Tetragonal Cu2MoSe4 from first principles

The starting structure is a calculated one from the Alexandria database (agm006023112).

We optimised the atoms and lattice with plane-wave r2SCAN+rVV10 in VASP, keeping the symmetry. We then ran the hybrid HSE06 (VASP) and LAK (VASP) on the result. For comparison we relaxed it with rev-vdW-DF2 (Quantum ESPRESSO).

Computing times, on virtual CPUs of a shared Intel Xeon server
Method | k-points | One run
r2SCAN+rVV10 (VASP) | 5×5×5 | not given
rev-vdW-DF2 (Quantum ESPRESSO) | 5×5×5 | 2.2 min on 6 CPUs
LAK (VASP) | 5×5×5 | not given
HSE06 (VASP) | 3×3×3 | not given
HSEsol (VASP) | 3×3×3 | not given
PBEsol+DMFT (w2dynamics) | 6×6×6 | not given
One run is the wall time to compute the 7-atom cell from scratch, at fixed geometry with those k-points, plus any analysis of its bands, orbitals and charges, which differs between methods. DMFT's k-points and times are for primitive cells, which can have fewer atoms, and one run covers its bands and all the iterations of its loop.

The crystal is tetragonal (P-42m). Its primitive cell in extended XYZ format, in Å:
7
Lattice="5.5068 0 0 0 5.5068 0 0 0 5.4846" pbc="T T T"
Cu 2.753 0 0
Cu 0 2.753 0
Se 1.342 1.342 1.408
Se 1.342 4.164 4.077
Se 4.164 4.164 1.408
Se 4.164 1.342 4.077
Mo 0 0 0

Property | Method and value
Band gap (eV) | r2SCAN+rVV10 gives 0.83, HSE06 gives 1.38, rev-vdW-DF2 gives 0.64, LAK gives 0.93
Formation energy (eV/atom) | r2SCAN+rVV10 gives −0.390, rev-vdW-DF2 gives −0.301
Volume per atom (Å³) | r2SCAN+rVV10 gives 23.76, rev-vdW-DF2 gives 23.65
Harmonic-mean electron mass (m_e) | r2SCAN+rVV10 gives 0.981
Harmonic-mean hole mass (m_e) | r2SCAN+rVV10 gives 1.16

In r2SCAN+rVV10 the gap is indirect; the valence edge is mainly Se p and Cu d; the conduction edge is mainly Mo d, Se p and Cu d. Dynamical mean-field theory (PBEsol+DMFT in w2dynamics; U = 9.4 eV and J = 0.98 eV on Cu d; U = 3.2 eV and J = 0.53 eV on Mo d; a static U of 3 eV on Se p) describes the paramagnet at 600 K. Such results depend on U and J, and a gap is typically 0.6 eV off. The paramagnet is an insulator, whose states are 14% Cu and Mo d just below the gap and 58% just above. It has a gap of about 0.8 eV and no large unscreened d moment.